LiCo2IO6 (R3)

LiCo2IO6 was derived from LiNi2IO6 (R3) by replacing Ni by Co.

We optimised the atoms and lattice with plane-wave HSE06 in our DFT code, keeping the symmetry. We then ran RPA@r2SCAN (VASP) on the result. For comparison we relaxed it with r2SCAN (our DFT code).

Computing times, on virtual CPUs of a shared AMD EPYC server
Method | k-points | One run
HSE06 (our DFT code) | 3×3×3 | 50 s on 1 CPU
r2SCAN (our DFT code) | 8×8×8 | 98 s on 1 CPU
r2SCAN+rVV10 (our DFT code) | 8×8×8 | 52 s on 1 CPU
mTASK (VASP) | 8×8×8 | not given
RPA@r2SCAN (VASP) | n/a | not given
One run is the wall time to compute the 10-atom cell from scratch, at fixed geometry with those k-points, plus any analysis of its bands, orbitals and charges, which differs between methods. Semilocal runs correct the energies, forces and stresses of HSE06 (our DFT code) for a coarse k-mesh, and a single run's time leaves them out. The RPA's time for a cell covers about twenty starts of its program, on the primitive cell and several k-meshes, which count as one run.

The properties listed below are for a state with no moment on Co. Spin-orbit coupling is left out of the properties listed below, though the crystal holds I. The formation energy's elemental references include the I2 molecule. The RPA's numerical error is about 5 meV per atom in a crystal with a clear gap and 15 in one without (40 in a magnetic metal), or at times three times that, so it doesn't resolve smaller differences. Its formation energies count from magnetic elements whose own energies can be 0.1 to 0.2 eV per atom off. The HSE06 k-mesh is coarse, which can put its gap about 0.05 eV off.

Trigonal, R3 (No. 146, hexagonal axes), with a = 5.130 Å, c = 12.832 Å
Li 3a (0, 0, 0.0059)
O 9b (0.3215, 0.0572, 0.1295), 9b (0.2872, 0.3679, 0.2853)
Co 3a (0, 0, 0.2146), 3a (0, 0, 0.7219)
I 3a (0, 0, 0.5108)

At 0 K, HSE06 finds no imaginary vibration at the zone centre.

Property | HSE06 | r2SCAN | RPA@r2SCAN
Band gap (eV) | 2.22 | 0.80 | n/a
Formation energy (eV/atom) | −0.926 | −1.015 | −0.921
Volume per atom (Å³) | 9.75 | 9.80 | n/a

In HSE06 the gap is indirect. The machine-learned potential SevenNet-0 disagrees on the volume per atom, giving 11.04 Å³. Local-orbital WC in the program SIESTA disagrees on the band gap, giving 0.14 eV. PBEsol+DMFT in the program w2dynamics has no result, as its Monte Carlo chains stayed in different states.